Relaxed structures from a DFT study of B on O's site in SnO (P4/nmm)

They can include metastable forms and reference structures, such as a clean host or a free molecule. Learned potentials proposed many of the starting structures, and made any amorphous part.

A periodic cell (BO23Sn24, charge +1, net moment 2 μB), relaxed in DD-RSH-CAM:
48
Lattice="7.5891 -3.7946 4.7668 3.7946 7.5891 -4.7668 -3.7946 7.5891 4.7668" pbc="T T T"
Sn 4.221 8.251 -3.293
Sn 3.234 3.106 -1.405
Sn 6.579 6.746 -1.122
Sn 2.834 10.479 -1.125
Sn 2.731 6.595 -1.044
O 4.948 3.092 -0.165
B 2.737 1.216 -0.122
O 0.935 10.505 -0.058
O 2.757 4.662 0.015
O 6.732 4.924 -0.021
O 10.321 4.86 0.029
O 4.643 6.621 -0.014
O 2.769 8.56 -0.024
O 4.685 10.458 0.033
O 8.526 2.898 0.116
O 6.558 8.548 0.119
O 0.932 6.665 0.198
O 0.71 14.215 0.154
O 1.651 1.815 0.341
Sn 4.832 0.914 1.055
Sn 4.795 4.778 1.102
Sn 8.478 4.861 1.142
Sn 0.929 8.627 1.112
Sn 0.922 12.328 1.097
Sn 4.657 8.552 1.153
Sn 0.978 4.837 1.29
Sn 6.494 -0.905 3.525
Sn -0.867 6.64 3.637
Sn 2.894 6.598 3.614
Sn 6.59 6.652 3.628
Sn 2.99 10.501 3.602
Sn 2.833 2.782 3.663
Sn 6.71 2.783 3.666
Sn 6.562 10.409 3.692
O 4.726 -0.777 4.66
O 4.872 2.7 4.748
O 6.661 4.766 4.724
O 1.056 6.571 4.731
O 2.861 8.554 4.66
O 6.91 0.75 4.786
O 2.905 4.625 4.762
O -0.98 4.815 4.795
O 4.695 6.592 4.785
O 6.55 8.493 4.781
Sn 4.77 0.939 5.931
Sn 0.975 4.738 5.886
Sn 4.77 4.698 5.886
Sn 4.7 8.508 5.919

A periodic cell (BO23Sn24, net moment 1 μB), relaxed in DD-RSH-CAM:
48
Lattice="7.5891 -3.7946 4.7668 3.7946 7.5891 -4.7668 -3.7946 7.5891 4.7668" pbc="T T T"
Sn 2.401 3.046 -1.483
Sn 2.834 6.706 -1.137
Sn 2.839 10.467 -1.121
Sn 6.546 6.582 -1.016
B 3.384 1.603 -0.055
O 0.739 3.011 -0.136
O 2.827 4.758 -0.138
O 6.387 4.579 0.047
O 0.896 6.621 -0.037
O 2.808 8.579 0.029
O 0.905 10.476 0.018
O 2.884 12.295 0.035
O 10.441 4.736 0.127
O 8.415 6.503 0.102
O 4.692 6.684 0.093
O 6.655 8.521 0.063
O 4.479 2.488 0.258
Sn 1.131 1.12 1.121
Sn 4.557 4.69 1.137
Sn 0.856 4.792 1.088
Sn 0.918 8.575 1.124
Sn 1.021 12.412 1.12
Sn 8.505 4.648 1.177
Sn 4.724 8.568 1.151
Sn 4.935 0.657 1.439
Sn 6.561 2.843 3.648
Sn 6.458 -0.997 3.718
Sn 2.911 2.824 3.688
Sn 2.9 6.606 3.731
Sn 6.643 6.693 3.669
Sn 2.773 10.351 3.681
Sn 6.725 10.548 3.672
Sn -0.738 6.841 3.772
O 4.706 10.497 4.639
O 0.98 2.83 4.722
O 6.602 4.77 4.746
O 6.483 0.936 4.802
O 2.969 4.697 4.819
O 4.78 6.734 4.812
O -2.64 6.821 4.818
O 6.702 8.696 4.783
O 4.757 2.849 4.904
O 2.844 8.51 4.869
O 1.124 6.448 4.951
Sn 0.962 4.608 5.947
Sn 4.784 4.757 5.934
Sn 4.794 8.639 5.889
Sn 4.701 0.968 5.998

A periodic cell (BO23Sn24, charge -1), relaxed in DD-RSH-CAM:
48
Lattice="7.5891 -3.7946 4.7668 3.7946 7.5891 -4.7668 -3.7946 7.5891 4.7668" pbc="T T T"
Sn 2.863 6.603 -1.15
Sn 6.698 6.694 -1.098
Sn 2.861 10.464 -1.149
Sn 2.827 2.908 -1.042
O 4.97 3.019 -0.053
O 2.837 8.523 -0.085
O 0.729 3.035 -0.012
O 6.804 4.859 0.004
O 0.956 6.635 -0.029
O 4.757 6.617 -0.03
O 4.702 10.428 0.009
O 0.954 10.453 -0.023
O 0.731 14.045 0.014
B 2.834 0.967 0.071
O 8.544 2.831 0.092
O 2.863 4.713 0.083
O 6.638 8.567 0.056
Sn 4.866 0.955 0.985
Sn 0.821 0.96 1.056
Sn 0.878 4.799 1.136
Sn 4.818 4.76 1.113
Sn 8.62 4.785 1.131
Sn 0.979 8.537 1.098
Sn 4.709 8.535 1.111
Sn 0.881 12.28 1.16
Sn 6.577 -0.845 3.602
Sn 2.83 2.817 3.635
Sn 6.626 2.868 3.602
Sn 2.863 6.545 3.588
Sn 6.568 10.353 3.649
Sn 2.944 10.508 3.614
Sn 6.609 6.61 3.653
Sn -0.965 6.6 3.779
O 6.609 -2.844 4.633
O 2.879 8.522 4.624
O 4.749 2.864 4.723
O 4.814 -0.841 4.833
O 6.584 1.087 4.755
O 2.875 4.62 4.762
O 6.666 4.74 4.78
O -0.933 4.782 4.838
O 1.138 6.503 4.766
O 4.682 6.544 4.759
O 6.516 8.41 4.81
Sn 4.777 1.036 5.932
Sn 0.994 4.729 5.913
Sn 4.73 4.7 5.897
Sn 4.683 8.464 5.91

A periodic cell (BO23Sn24, charge -2, net moment 1 μB), relaxed in DD-RSH-CAM:
48
Lattice="7.5891 -3.7946 4.7668 3.7946 7.5891 -4.7668 -3.7946 7.5891 4.7668" pbc="T T T"
Sn 2.833 6.616 -1.153
Sn 2.865 10.493 -1.151
Sn 2.83 2.895 -1.088
Sn 6.7 6.699 -1.122
O 4.958 3.061 -0.09
O 4.727 6.629 -0.062
O 2.825 8.557 -0.088
O 0.751 13.998 -0.07
B 2.844 0.959 0.039
O 0.731 2.998 0.04
O 6.794 4.903 0.014
O 0.967 6.681 0.021
O 6.632 8.546 0.035
O 4.721 10.421 -0.003
O 0.938 10.488 -0.032
O 8.523 2.87 0.088
O 2.834 4.733 0.071
Sn 4.844 0.957 1.026
Sn 0.857 0.996 1.075
Sn 4.797 4.776 1.092
Sn 8.633 4.804 1.111
Sn 4.71 8.541 1.093
Sn 0.979 8.569 1.113
Sn 0.894 12.305 1.149
Sn 0.902 4.793 1.157
Sn 6.628 -0.865 3.583
Sn 2.838 2.805 3.619
Sn 6.647 2.885 3.61
Sn 2.859 6.574 3.591
Sn 6.556 10.355 3.637
Sn 2.935 10.517 3.601
Sn -1 6.609 3.708
Sn 6.582 6.631 3.677
O 6.616 -2.875 4.623
O 2.888 8.556 4.579
O 6.628 1.095 4.743
O 4.758 2.849 4.713
O 2.884 4.597 4.739
O 4.848 -0.843 4.778
O 6.65 4.777 4.821
O 1.186 6.515 4.802
O 4.65 6.548 4.789
O 6.468 8.43 4.826
O -0.903 4.773 4.854
Sn 4.806 1.021 5.911
Sn 1.004 4.739 5.906
Sn 4.712 4.692 5.901
Sn 4.641 8.497 5.918

A periodic cell (BO23Sn24, charge -3), relaxed in DD-RSH-CAM:
48
Lattice="7.5891 -3.7946 4.7668 3.7946 7.5891 -4.7668 -3.7946 7.5891 4.7668" pbc="T T T"
Sn 2.791 6.612 -1.168
Sn 2.889 10.519 -1.152
Sn 2.925 2.83 -1.144
Sn 6.723 6.691 -1.117
O 0.773 13.8 -0.331
O 4.907 3.139 -0.184
O 10.45 4.637 -0.088
O 4.677 6.625 -0.103
O 2.79 8.587 -0.104
O 2.78 4.74 0.046
O 6.617 8.505 0.041
O 4.721 10.374 0.011
O 0.916 10.535 -0.041
O 8.466 2.929 0.145
O 6.77 4.967 0.078
O 0.975 6.72 0.062
O 0.714 2.937 0.206
Sn 4.762 0.848 1.147
Sn 4.748 4.794 1.065
Sn 8.648 4.823 1.137
Sn 4.686 8.512 1.08
Sn 0.974 8.601 1.104
Sn 0.964 12.335 1.103
Sn 0.969 1.08 1.198
Sn 0.934 4.804 1.198
Sn -1.157 6.646 3.539
Sn 6.723 -0.957 3.616
Sn 2.817 2.749 3.621
Sn 6.67 2.873 3.602
Sn 2.847 6.619 3.638
Sn 6.485 10.337 3.641
Sn 2.932 10.511 3.615
Sn 6.541 6.66 3.715
O 2.917 8.602 4.557
O 4.913 -0.87 4.74
O 6.7 1.09 4.741
O 4.77 2.805 4.67
O 2.87 4.505 4.744
O 6.633 4.797 4.84
O 4.601 6.511 4.834
B -0.941 8.482 4.769
O 6.36 8.457 4.849
O -0.827 4.763 4.851
O 1.372 6.537 5.035
Sn 4.877 0.993 5.905
Sn 4.689 4.642 5.888
Sn 1.013 4.712 5.944
Sn 4.582 8.516 5.962

A periodic cell (BO23Sn24, charge +3), relaxed in HSE06:
48
Lattice="7.5891 -3.7946 4.7668 3.7946 7.5891 -4.7668 -3.7946 7.5891 4.7668" pbc="T T T"
Sn 2.54 3.253 -1.592
Sn 2.838 6.795 -1.194
Sn 2.814 10.381 -1.186
Sn 6.597 6.599 -1.085
O 3.84 2.317 -0.174
O 0.951 2.954 -0.217
O 2.917 4.85 -0.231
O 0.901 6.605 -0.092
O 0.886 10.426 -0.066
O 6.4 4.58 -0.014
O 8.462 6.489 0.049
O 2.881 12.256 -0.023
O 4.734 6.737 0.054
O 2.801 8.558 0.053
B 3.334 1.284 0.361
Sn 8.474 4.65 1.147
Sn 0.955 4.752 1.052
Sn 4.62 4.901 1.134
Sn 0.87 8.535 1.107
Sn 4.766 8.603 1.14
Sn 0.944 12.281 1.086
Sn 0.93 0.876 1.188
Sn 5.162 0.471 1.579
Sn 2.945 2.779 3.592
Sn 6.576 2.789 3.624
Sn 6.592 6.642 3.588
Sn 2.875 10.379 3.562
Sn 6.726 10.452 3.557
Sn 6.578 -1.012 3.745
Sn 2.87 6.585 3.66
Sn -0.868 6.591 3.775
O 0.986 2.783 4.629
O 4.747 10.481 4.582
O 2.93 4.666 4.723
O 6.57 4.727 4.661
O 6.65 8.585 4.682
O 6.681 -2.837 4.831
O 6.58 0.838 4.824
O 2.906 0.912 4.792
O -2.787 6.637 4.813
O 4.717 6.72 4.793
O 4.79 2.795 4.867
O 1.089 6.476 4.947
O 2.806 8.609 4.906
Sn 4.795 8.656 5.809
Sn 1.016 4.536 5.889
Sn 4.763 4.739 5.898
Sn 4.726 0.925 5.978

A periodic cell (BO23Sn24, charge +3), relaxed in DD-RSH-CAM:
48
Lattice="7.5891 -3.7946 4.7668 3.7946 7.5891 -4.7668 -3.7946 7.5891 4.7668" pbc="T T T"
Sn 2.531 3.266 -1.567
Sn 2.835 6.794 -1.188
Sn 2.813 10.383 -1.167
Sn 6.609 6.608 -1.076
O 3.833 2.331 -0.173
O 0.938 2.982 -0.21
O 2.91 4.869 -0.225
O 0.896 6.615 -0.1
O 0.884 10.421 -0.061
O 6.42 4.603 -0.021
O 8.473 6.499 0.044
O 4.74 6.743 0.037
O 2.801 8.555 0.046
O 2.873 12.249 -0.014
O 0.988 14.208 0.048
B 3.334 1.307 0.377
Sn 0.944 4.768 1.028
Sn 8.49 4.661 1.129
Sn 4.633 4.918 1.111
Sn 0.874 8.534 1.093
Sn 4.765 8.596 1.125
Sn 0.932 12.273 1.08
Sn 0.912 0.868 1.169
Sn 5.175 0.46 1.555
Sn 2.935 2.779 3.606
Sn 6.576 2.8 3.63
Sn 6.59 6.635 3.606
Sn 2.892 10.386 3.584
Sn 6.716 10.439 3.574
Sn 2.879 6.567 3.673
Sn 6.581 -1.003 3.769
Sn -0.877 6.571 3.798
O 0.983 2.782 4.641
O 4.752 10.475 4.6
O 2.932 4.656 4.726
O 6.57 4.725 4.667
O 6.642 8.571 4.689
O 6.681 -2.839 4.819
O 2.906 0.913 4.792
O 6.574 0.852 4.813
O 4.723 6.701 4.795
O 4.785 2.795 4.851
O 1.103 6.461 4.949
O 2.824 8.586 4.898
Sn 4.795 8.635 5.8
Sn 1.015 4.535 5.878
Sn 4.764 4.725 5.883
Sn 4.729 0.935 5.953
